Relaxed structures: InGaTe2

In InGaTe2, one In atom in 8 was replaced by Mn, Co or Ni. All runs used one cell of 32 atoms, in which the atoms and the lattice relaxed.

InGaTe2 (I4/mcm), relaxed in HSEsol:
{"group": "I4/mcm", "cell": {"a": 8.298, "c": 6.712}, "sites": [["Ga", "4b", 0, 0.5, 0.25], ["In", "4a", 0, 0, 0.25], ["Te", "8h", 0.1729, 0.3271, 0.5]]}

Mn substituting for In in InGaTe2 (I4/mcm), 1 in 8, spin-polarized, relaxed in r2SCAN (doubtful: the cell's symmetry or starting geometry may have kept it from a lower structure):
{"group": "I422", "cell": {"a": 11.988, "c": 13.532}, "sites": [["Ga", "8g", 0.249, 0.249, 0], ["Ga", "8j", 0.2496, 0.2504, 0.75], ["In", "2b", 0, 0, 0.5], ["In", "4c", 0, 0.5, 0], ["In", "4d", 0, 0.5, 0.25], ["In", "4e", 0, 0, 0.2465], ["Mn", "2a", 0, 0, 0], ["Te", "16k", 0.0783, 0.2446, 0.876], ["Te", "16k", 0.0809, 0.2503, 0.3756]]}

Mn substituting for In in InGaTe2 (I4/mcm), 1 in 8, spin-polarized, relaxed in PBEsol (doubtful: the cell's symmetry or starting geometry may have kept it from a lower structure):
{"group": "I422", "cell": {"a": 11.435, "c": 13.513}, "sites": [["Ga", "8g", 0.2489, 0.2489, 0.5], ["Ga", "8j", 0.2491, 0.2509, 0.75], ["In", "2b", 0, 0, 0.5], ["In", "4c", 0, 0.5, 0], ["In", "4d", 0, 0.5, 0.25], ["In", "4e", 0, 0, 0.254], ["Mn", "2a", 0, 0, 0], ["Te", "16k", 0.068, 0.2378, 0.8798], ["Te", "16k", 0.0701, 0.2504, 0.3751]]}

Mn substituting for In in InGaTe2 (I4/mcm), 1 in 8, spin-polarized, relaxed in r2SCAN+rVV10 (doubtful: the cell's symmetry or starting geometry may have kept it from a lower structure):
{"group": "I422", "cell": {"a": 11.742, "c": 13.525}, "sites": [["Ga", "8g", 0.2489, 0.2489, 0], ["Ga", "8j", 0.2494, 0.2506, 0.75], ["In", "2b", 0, 0, 0.5], ["In", "4c", 0, 0.5, 0], ["In", "4d", 0, 0.5, 0.25], ["In", "4e", 0, 0, 0.2538], ["Mn", "2a", 0, 0, 0], ["Te", "16k", 0.0741, 0.2417, 0.8767], ["Te", "16k", 0.0774, 0.2507, 0.3757]]}

Mn substituting for In in InGaTe2 (I4/mcm), 1 in 8, spin-polarized, relaxed in HSE06 (doubtful: the cell's symmetry or starting geometry may have kept it from a lower structure):
{"group": "I422", "cell": {"a": 11.887, "c": 13.569}, "sites": [["Ga", "8g", 0.2486, 0.2486, 0], ["Ga", "8j", 0.2494, 0.2506, 0.75], ["In", "2b", 0, 0, 0.5], ["In", "4c", 0, 0.5, 0], ["In", "4d", 0, 0.5, 0.25], ["In", "4e", 0, 0, 0.2514], ["Mn", "2a", 0, 0, 0], ["Te", "16k", 0.0764, 0.2433, 0.8761], ["Te", "16k", 0.0799, 0.2507, 0.3758]]}

Mn substituting for In in InGaTe2 (I4/mcm), 1 in 8, spin-polarized, relaxed in HSEsol (doubtful: the cell's symmetry or starting geometry may have kept it from a lower structure):
{"group": "I422", "cell": {"a": 11.634, "c": 13.385}, "sites": [["Ga", "8g", 0.2491, 0.2491, 0], ["Ga", "8j", 0.249, 0.251, 0.75], ["In", "2b", 0, 0, 0.5], ["In", "4c", 0, 0.5, 0], ["In", "4d", 0, 0.5, 0.25], ["In", "4e", 0, 0, 0.2529], ["Mn", "2a", 0, 0, 0], ["Te", "16k", 0.073, 0.2427, 0.8767], ["Te", "16k", 0.0765, 0.2505, 0.3754]]}

Co substituting for In in InGaTe2 (I4/mcm), 1 in 8, spin-polarized, relaxed in r2SCAN (doubtful: the cell's symmetry or starting geometry may have kept it from a lower structure):
{"group": "I422", "cell": {"a": 11.845, "c": 13.605}, "sites": [["Co", "2a", 0, 0, 0], ["Ga", "8g", 0.2473, 0.2473, 0], ["Ga", "8j", 0.2497, 0.2503, 0.75], ["In", "2b", 0, 0, 0.5], ["In", "4c", 0, 0.5, 0], ["In", "4d", 0, 0.5, 0.25], ["In", "4e", 0, 0, 0.25], ["Te", "16k", 0.0754, 0.2376, 0.8765], ["Te", "16k", 0.0801, 0.2519, 0.377]]}

Co substituting for In in InGaTe2 (I4/mcm), 1 in 8, spin-polarized, relaxed in PBEsol (doubtful: the cell's symmetry or starting geometry may have kept it from a lower structure):
{"group": "I422", "cell": {"a": 11.425, "c": 13.437}, "sites": [["Co", "2a", 0, 0, 0], ["Ga", "8g", 0.2496, 0.2496, 0], ["Ga", "8j", 0.2469, 0.2531, 0.75], ["In", "2b", 0, 0, 0.5], ["In", "4c", 0, 0.5, 0], ["In", "4d", 0, 0.5, 0.25], ["In", "4e", 0, 0, 0.2495], ["Te", "16k", 0.0664, 0.2348, 0.8803], ["Te", "16k", 0.0716, 0.2499, 0.3753]]}

Co substituting for In in InGaTe2 (I4/mcm), 1 in 8, spin-polarized, relaxed in r2SCAN+rVV10 (doubtful: the cell's symmetry or starting geometry may have kept it from a lower structure):
{"group": "I422", "cell": {"a": 11.669, "c": 13.545}, "sites": [["Co", "2a", 0, 0, 0], ["Ga", "8g", 0.2481, 0.2481, 0], ["Ga", "8j", 0.249, 0.251, 0.75], ["In", "2b", 0, 0, 0.5], ["In", "4c", 0, 0.5, 0], ["In", "4d", 0, 0.5, 0.25], ["In", "4e", 0, 0, 0.2507], ["Te", "16k", 0.0726, 0.2377, 0.8774], ["Te", "16k", 0.0773, 0.2513, 0.3764]]}

Ni substituting for In in InGaTe2 (I4/mcm), 1 in 8, spin-polarized, relaxed in r2SCAN (doubtful: the cell's symmetry or starting geometry may have kept it from a lower structure):
{"group": "I422", "cell": {"a": 11.901, "c": 13.543}, "sites": [["Ga", "8g", 0.2492, 0.2492, 0], ["Ga", "8j", 0.2499, 0.2501, 0.25], ["In", "2b", 0, 0, 0.5], ["In", "4c", 0, 0.5, 0], ["In", "4d", 0, 0.5, 0.25], ["In", "4e", 0, 0, 0.2314], ["Ni", "2a", 0, 0, 0], ["Te", "16k", 0.0769, 0.2424, 0.8768], ["Te", "16k", 0.0801, 0.2505, 0.3759]]}

Ni substituting for In in InGaTe2 (I4/mcm), 1 in 8, spin-polarized, relaxed in PBEsol (doubtful: the cell's symmetry or starting geometry may have kept it from a lower structure):
{"group": "I422", "cell": {"a": 11.433, "c": 13.375}, "sites": [["Ga", "8g", 0.2498, 0.2498, 0.5], ["Ga", "8j", 0.2464, 0.2536, 0.75], ["In", "2b", 0, 0, 0.5], ["In", "4c", 0, 0.5, 0], ["In", "4d", 0, 0.5, 0.25], ["In", "4e", 0, 0, 0.2376], ["Ni", "2a", 0, 0, 0], ["Te", "16k", 0.0668, 0.2374, 0.8802], ["Te", "16k", 0.071, 0.248, 0.3744]]}

Ni substituting for In in InGaTe2 (I4/mcm), 1 in 8, spin-polarized, relaxed in HSEsol (doubtful: the cell's symmetry or starting geometry may have kept it from a lower structure):
{"group": "I422", "cell": {"a": 11.586, "c": 13.387}, "sites": [["Ga", "8g", 0.2488, 0.2488, 0], ["Ga", "8j", 0.2489, 0.2511, 0.75], ["In", "2b", 0, 0, 0.5], ["In", "4c", 0, 0.5, 0], ["In", "4d", 0, 0.5, 0.25], ["In", "4e", 0, 0, 0.2421], ["Ni", "2a", 0, 0, 0], ["Te", "16k", 0.0725, 0.2415, 0.877], ["Te", "16k", 0.0767, 0.2502, 0.3756]]}
